Relaxed structures: Sc2HfIr2

In Sc2HfIr2, every Ir atom was replaced by Ru or Rh. Each began in the structure of Sc2HfIr2, and the atoms and the lattice relaxed within its symmetry.

Sc2HfRu2 (P-3m1), relaxed in PBEsol (our DFT code):
{"group": "P-3m1", "cell": {"a": 4.434, "c": 5.573}, "sites": [["Hf", "1a", 0, 0, 0], ["Ru", "2d", "1/3", "2/3", 0.8457], ["Sc", "2d", "1/3", "2/3", 0.3425]]}

Sc2HfRu2 (P-3m1), relaxed in HSE06 (our DFT code):
{"group": "P-3m1", "cell": {"a": 4.45, "c": 5.653}, "sites": [["Hf", "1a", 0, 0, 0], ["Ru", "2d", "1/3", "2/3", 0.8464], ["Sc", "2d", "1/3", "2/3", 0.3403]]}

Sc2HfRh2 (P-3m1), relaxed in PBEsol (our DFT code):
{"group": "P-3m1", "cell": {"a": 4.437, "c": 5.637}, "sites": [["Hf", "1a", 0, 0, 0], ["Rh", "2d", "1/3", "2/3", 0.8445], ["Sc", "2d", "1/3", "2/3", 0.3434]]}

Sc2HfRh2 (P-3m1), relaxed in SCAN (VASP):
{"group": "P-3m1", "cell": {"a": 4.426, "c": 5.692}, "sites": [["Hf", "1a", 0, 0, 0], ["Rh", "2d", "1/3", "2/3", 0.8441], ["Sc", "2d", "1/3", "2/3", 0.3429]]}

Sc2HfRh2 (P-3m1), relaxed in HSE06 (our DFT code):
{"group": "P-3m1", "cell": {"a": 4.436, "c": 5.777}, "sites": [["Hf", "1a", 0, 0, 0], ["Rh", "2d", "1/3", "2/3", 0.8456], ["Sc", "2d", "1/3", "2/3", 0.3421]]}

Sc2HfRh2 (P-3m1), relaxed in LDA (SIESTA):
{"group": "P-3m1", "cell": {"a": 4.387, "c": 5.595}, "sites": [["Hf", "1a", 0, 0, 0], ["Rh", "2d", "1/3", "2/3", 0.8426], ["Sc", "2d", "1/3", "2/3", 0.3446]]}
